Cubic Sc3PbO from first principles

This crystal was derived from Sc3SnO (Pm-3m) by replacing Sn by Pb.

r2SCAN: meta-GGA DFT (our DFT code), gave the structure
HSE06: hybrid DFT (our DFT code), relaxed for itself
PBEsol: plane-wave DFT (our DFT code), relaxed for itself
RPA@r2SCAN: random-phase approximation (VASP), at the r2SCAN geometry

Computing times, on virtual CPUs of a shared AMD EPYC server
Method | k-points | One run
r2SCAN (our DFT code) | 8×8×8 | 24 s on 1 CPU
r2SCAN (VASP) | 8×8×8 | not given
PBEsol (our DFT code) | 8×8×8 | 15 s on 1 CPU
MGGAC (VASP) | 8×8×8 | not given
SCAN (VASP) | 8×8×8 | not given
HSE06 (our DFT code) | 7×7×7 | 39 s on 2 CPUs
RPA@r2SCAN (VASP) | n/a | not given
One run is the wall time to compute the 5-atom cell from scratch, at fixed geometry with those k-points, plus any analysis of its bands, orbitals and charges, which differs between methods. The RPA's time for a cell covers about twenty starts of its program, on the primitive cell and several k-meshes, which count as one run.

The RPA's numerical error is about 5 meV per atom in a crystal with a clear gap and 15 in one without, or at times three times that, so it doesn't resolve smaller differences. HSE06 tends to make a metal's bands too wide and its moments too large, so a GGA is often nearer to measurement. The density of states is a broadened average over interpolated bands, and can be 20% or more from the value at the Fermi level itself.

Formation energy (eV/atom): r2SCAN gives −1.521, HSE06 gives −1.392, PBEsol gives −1.485, RPA@r2SCAN gives −1.430
Volume per atom (Å³): r2SCAN gives 17.78, HSE06 gives 17.72, PBEsol gives 17.32
Bulk modulus (GPa): PBEsol gives 104
Density of states at E_F (states/eV per atom): r2SCAN gives 1.00, HSE06 gives 0.87, PBEsol gives 1.00
Shear modulus (GPa): PBEsol gives 34
Debye temperature from elasticity (K): PBEsol gives 288
Highest phonon at Γ (cm⁻¹): HSE06 gives 411, PBEsol gives 432

It has no band gap in r2SCAN, and the states at the Fermi level are mainly Sc d. It has none in HSE06 either. The machine-learned potential SevenNet-l3i5 disagrees on the highest TO phonon at Γ, giving 292 cm⁻¹.

At 0 K, PBEsol finds no imaginary vibration at the zone centre.

The crystal is cubic (Pm-3m). Its primitive cell in extended XYZ format, in Å:
5
Lattice="4.4634 0 0 0 4.4634 0 0 0 4.4634" pbc="T T T"
O 2.232 2.232 2.232
Sc 0 2.232 2.232
Sc 2.232 0 2.232
Sc 2.232 2.232 0
Pb 0 0 0